Relaxed structures: Li5NBr2

One point defect at a time was put into Li5NBr2: Br-on-N antisite; N-on-Br antisite; Br interstitial. The perfect cell has 40 atoms. Its lattice was held, and the atoms relaxed.

Li5NBr2 (Immm), relaxed in r2SCAN+D3(BJ)-ATM:
{"group": "Immm", "cell": {"a": 3.87, "b": 5.961, "c": 11.602}, "sites": [["Br", "4j", 0, 0.5, 0.1734], ["Li", "2a", 0, 0, 0], ["Li", "8l", 0, 0.2825, 0.38], ["N", "2b", 0, 0.5, 0.5]]}

A neutral Br-on-N antisite in Li5NBr2 (Immm), 40-atom cell, relaxed in r2SCAN:
{"group": "C2/m", "cell": {"a": 13.133, "b": 11.73, "c": 9.838, "beta": 115.0}, "sites": [["Br", "2b", 0, 0.5, 0], ["Br", "4g", 0, 0.1583, 0], ["Br", "8j", 0.0919, 0.329, 0.3858], ["Br", "8j", 0.1953, 0.1746, 0.7935], ["Li", "2c", 0, 0, 0.5], ["Li", "4i", 0.0565, 0.5, 0.7926], ["Li", "4i", 0.1848, 0, 0.281], ["Li", "8j", 0.0088, 0.1171, 0.271], ["Li", "8j", 0.1057, 0.3258, 0.1429], ["Li", "8j", 0.1314, 0.3751, 0.6528], ["Li", "8j", 0.1882, 0.1163, 0.5248], ["Li", "8j", 0.233, 0.1137, 0.0694], ["N", "4i", 0.0978, 0, 0.3981], ["N", "4i", 0.1958, 0.5, 0.7841]]}

A neutral Br-on-N antisite in Li5NBr2 (Immm), 40-atom cell, relaxed in PBEsol:
{"group": "C2/m", "cell": {"a": 13.058, "b": 11.636, "c": 9.779, "beta": 115.07}, "sites": [["Br", "2b", 0, 0.5, 0], ["Br", "4g", 0, 0.1559, 0], ["Br", "8j", 0.0909, 0.3286, 0.3846], ["Br", "8j", 0.1946, 0.1742, 0.7924], ["Li", "2c", 0, 0, 0.5], ["Li", "4i", 0.0547, 0.5, 0.7907], ["Li", "4i", 0.1838, 0, 0.2785], ["Li", "8j", 0.0088, 0.1179, 0.2707], ["Li", "8j", 0.1057, 0.3246, 0.1417], ["Li", "8j", 0.1315, 0.3745, 0.6521], ["Li", "8j", 0.1895, 0.1169, 0.5249], ["Li", "8j", 0.2339, 0.1145, 0.0683], ["N", "4i", 0.0982, 0, 0.398], ["N", "4i", 0.1955, 0.5, 0.7845]]}

A neutral Br-on-N antisite in Li5NBr2 (Immm), 40-atom cell, relaxed in r2SCAN+D3(BJ)-ATM:
{"group": "C2/m", "cell": {"a": 13.051, "b": 11.602, "c": 9.769, "beta": 115.23}, "sites": [["Br", "2b", 0, 0.5, 0], ["Br", "4g", 0, 0.1569, 0], ["Br", "8j", 0.0919, 0.3294, 0.3862], ["Br", "8j", 0.1954, 0.1731, 0.7939], ["Li", "2c", 0, 0, 0.5], ["Li", "4i", 0.0559, 0.5, 0.7926], ["Li", "4i", 0.185, 0, 0.2809], ["Li", "8j", 0.009, 0.1183, 0.2709], ["Li", "8j", 0.1053, 0.3257, 0.1426], ["Li", "8j", 0.1307, 0.3739, 0.6535], ["Li", "8j", 0.1891, 0.1173, 0.5253], ["Li", "8j", 0.2324, 0.1148, 0.0683], ["N", "4i", 0.0981, 0, 0.3985], ["N", "4i", 0.196, 0.5, 0.7849]]}

A neutral N-on-Br antisite in Li5NBr2 (Immm), 40-atom cell, spin-polarized, relaxed in r2SCAN:
{"group": "C2", "cell": {"a": 13.133, "b": 11.73, "c": 9.838, "beta": 115.0}, "sites": [["Br", "2b", 0, 0.8071, 0.5], ["Br", "4c", 0.098, 0.6794, 0.9055], ["Br", "4c", 0.103, 0.3404, 0.9029], ["Br", "4c", 0.2032, 0.8317, 0.3052], ["Br", "4c", 0.2072, 0.1685, 0.3007], ["Li", "2a", 0, 0.026, 0], ["Li", "4c", 0.0122, 0.8874, 0.7738], ["Li", "4c", 0.0184, 0.1237, 0.7267], ["Li", "4c", 0.0761, 0.3282, 0.6208], ["Li", "4c", 0.0791, 0.6043, 0.6475], ["Li", "4c", 0.1103, 0.3881, 0.1874], ["Li", "4c", 0.1214, 0.6245, 0.2021], ["Li", "4c", 0.1503, 0.4943, 0.4674], ["Li", "4c", 0.1699, 0.1197, 0.5609], ["Li", "4c", 0.1812, 0.1365, 0.0152], ["Li", "4c", 0.1835, 0.8969, 0.0351], ["Li", "4c", 0.2025, 0.8696, 0.5749], ["Li", "4c", 0.2072, 0.9995, 0.8085], ["N", "2b", 0, 0.1809, 0.5], ["N", "2b", 0, 0.477, 0.5], ["N", "4c", 0.0982, 0.0115, 0.8921], ["N", "4c", 0.2123, 0.5005, 0.3185]]}

A neutral N-on-Br antisite in Li5NBr2 (Immm), 40-atom cell, spin-polarized, relaxed in PBEsol:
{"group": "C2", "cell": {"a": 13.058, "b": 11.636, "c": 9.779, "beta": 115.07}, "sites": [["Br", "2b", 0, 0.8038, 0.5], ["Br", "4c", 0.0996, 0.6808, 0.9087], ["Br", "4c", 0.1068, 0.3424, 0.9106], ["Br", "4c", 0.2022, 0.8311, 0.3049], ["Br", "4c", 0.2028, 0.1702, 0.2981], ["Li", "2a", 0, 0.0295, 0], ["Li", "4c", 0.0124, 0.8875, 0.7705], ["Li", "4c", 0.0194, 0.1248, 0.7228], ["Li", "4c", 0.0727, 0.3348, 0.6247], ["Li", "4c", 0.077, 0.5944, 0.6508], ["Li", "4c", 0.1096, 0.3838, 0.1869], ["Li", "4c", 0.1192, 0.6258, 0.1998], ["Li", "4c", 0.1417, 0.4893, 0.4604], ["Li", "4c", 0.171, 0.1222, 0.5622], ["Li", "4c", 0.1822, 0.139, 0.0175], ["Li", "4c", 0.1822, 0.8957, 0.0372], ["Li", "4c", 0.2016, 0.8695, 0.5739], ["Li", "4c", 0.2123, 0.9995, 0.8158], ["N", "2b", 0, 0.1843, 0.5], ["N", "2b", 0, 0.475, 0.5], ["N", "4c", 0.0987, 0.0126, 0.8926], ["N", "4c", 0.2113, 0.5005, 0.3166]]}

A neutral N-on-Br antisite in Li5NBr2 (Immm), 40-atom cell, spin-polarized, relaxed in r2SCAN+D3(BJ)-ATM:
{"group": "C2", "cell": {"a": 13.051, "b": 11.602, "c": 9.769, "beta": 115.23}, "sites": [["Br", "2b", 0, 0.8078, 0.5], ["Br", "4c", 0.0987, 0.6792, 0.9072], ["Br", "4c", 0.1037, 0.3415, 0.9041], ["Br", "4c", 0.2034, 0.8318, 0.3056], ["Br", "4c", 0.2065, 0.1678, 0.3003], ["Li", "2a", 0, 0.0264, 0], ["Li", "4c", 0.0117, 0.887, 0.7722], ["Li", "4c", 0.0183, 0.124, 0.7258], ["Li", "4c", 0.076, 0.3287, 0.6217], ["Li", "4c", 0.079, 0.6042, 0.6486], ["Li", "4c", 0.1094, 0.3867, 0.1872], ["Li", "4c", 0.12, 0.6248, 0.2006], ["Li", "4c", 0.1509, 0.4946, 0.4693], ["Li", "4c", 0.1702, 0.1204, 0.5614], ["Li", "4c", 0.1816, 0.1372, 0.016], ["Li", "4c", 0.1832, 0.8958, 0.0356], ["Li", "4c", 0.2027, 0.8688, 0.5744], ["Li", "4c", 0.2086, 0.9992, 0.8102], ["N", "2b", 0, 0.1809, 0.5], ["N", "2b", 0, 0.4771, 0.5], ["N", "4c", 0.0982, 0.0116, 0.892], ["N", "4c", 0.2116, 0.5004, 0.3184]]}

A neutral Br interstitial in Li5NBr2 (Immm), 40-atom cell, spin-polarized, relaxed in r2SCAN:
41
Lattice="-5.8363 -3.0096 5.8649 5.8363 3.0096 5.8649 -7.7818 6.0193 0" pbc="T T T"
Li -2.284 1.439 1.524
Li -6.004 4.828 1.533
Br -4.052 3.104 2.104
Br -2.107 -0.007 3.435
Br -5.882 -0.027 3.79
Br -2.01 5.986 3.819
Br -5.987 5.834 3.987
Li -7.757 1.798 4.333
Li 0.161 4.186 4.296
Li -3.872 1.718 4.429
Li -3.826 -1.713 4.487
Li -4.041 4.303 4.566
Li -0.167 1.524 4.707
Li -3.555 7.739 4.658
Li -7.896 4.398 4.775
Li -9.744 2.748 5.846
Li 1.882 2.932 5.77
N -0.011 3.081 5.843
Li -1.951 3.18 5.849
Li -5.841 2.796 5.901
N -7.776 2.863 5.879
N -3.888 2.945 5.896
N -11.698 3.083 5.964
N 3.901 3.094 6.025
Li -5.774 -2.545 6.148
Br -1.41 -0.055 6.603
Li -3.657 1.529 7.133
Li -0.017 4.468 7.109
Li -7.838 1.558 7.21
Li -3.542 -1.614 7.289
Li -0.01 1.854 7.309
Li -7.711 4.124 7.303
Li -3.979 7.591 7.311
Li -3.992 4.18 7.365
Br -6.078 -0.14 7.625
Br -2.025 5.99 7.778
Br -5.857 6.001 7.984
Br -3.163 0.104 9.277
Br -4.004 3.352 9.908
Li -6.033 4.76 10.479
Li -1.976 1.7 10.645

A neutral Br interstitial in Li5NBr2 (Immm), 40-atom cell, spin-polarized, relaxed in PBEsol:
41
Lattice="-5.8044 -2.989 5.8182 5.8044 2.989 5.8182 -7.7392 5.9781 0" pbc="T T T"
Li -2.258 1.373 1.496
Li -5.971 4.771 1.534
Br -4.025 3.084 2.099
Br -2.096 -0.013 3.464
Br -5.842 0.01 3.741
Br -1.995 5.929 3.795
Br -5.941 5.816 3.951
Li 0.174 4.156 4.228
Li -7.72 1.774 4.296
Li -3.838 1.718 4.373
Li -3.839 -1.677 4.479
Li -4.003 4.305 4.529
Li -0.16 1.496 4.638
Li -3.583 7.721 4.569
Li -7.862 4.379 4.699
Li 1.914 2.911 5.709
Li -9.707 2.751 5.804
Li -5.801 2.783 5.848
N -7.735 2.862 5.839
N -3.862 2.938 5.848
N 0.005 3.046 5.785
Li -1.93 3.158 5.8
N -11.649 3.058 5.934
N 3.88 3.055 5.952
Li -5.787 -2.601 6.114
Br -1.386 -0.074 6.585
Li -3.658 1.507 7.062
Li 0.009 4.433 7.067
Li -7.826 1.557 7.185
Li -3.924 7.577 7.233
Li -3.584 -1.608 7.273
Li 0.046 1.814 7.255
Li -7.619 4.114 7.275
Li -3.958 4.162 7.331
Br -6.073 -0.127 7.523
Br -2.001 5.938 7.749
Br -5.811 5.967 7.945
Br -3.236 0.142 9.143
Br -3.985 3.344 9.859
Li -6.019 4.728 10.393
Li -1.933 1.624 10.549

A neutral Br interstitial in Li5NBr2 (Immm), 40-atom cell, spin-polarized, relaxed in r2SCAN+D3(BJ)-ATM:
41
Lattice="-5.8052 -2.9803 5.8008 5.8052 2.9803 5.8008 -7.7402 5.9606 0" pbc="T T T"
Li -2.282 1.433 1.51
Li -5.987 4.776 1.525
Br -4.036 3.084 2.077
Br -2.092 -0.014 3.398
Br -5.843 -0.024 3.756
Br -1.994 5.909 3.781
Br -5.957 5.786 3.947
Li 0.169 4.154 4.239
Li -7.711 1.775 4.268
Li -3.806 -1.689 4.436
Li -3.847 1.696 4.369
Li -4.025 4.269 4.511
Li -0.172 1.515 4.632
Li -3.513 7.675 4.596
Li -7.865 4.354 4.709
Li 1.874 2.889 5.711
Li -9.696 2.697 5.776
N -7.735 2.827 5.811
Li -5.809 2.752 5.836
N -3.867 2.914 5.831
N -0.01 3.053 5.777
Li -1.94 3.164 5.782
N -11.641 3.052 5.901
N 3.881 3.069 5.96
Li -5.745 -2.496 6.091
Br -1.403 -0.062 6.536
Li -0.012 4.43 7.037
Li -7.798 1.541 7.15
Li -3.624 1.499 7.054
Li -3.507 -1.607 7.23
Li -0.012 1.83 7.233
Li -7.661 4.086 7.226
Li -3.955 7.507 7.221
Li -3.977 4.138 7.294
Br -6.043 -0.139 7.555
Br -2.017 5.926 7.689
Br -5.83 5.941 7.889
Br -3.144 0.114 9.178
Br -3.989 3.327 9.809
Li -6.017 4.711 10.356
Li -1.972 1.706 10.538
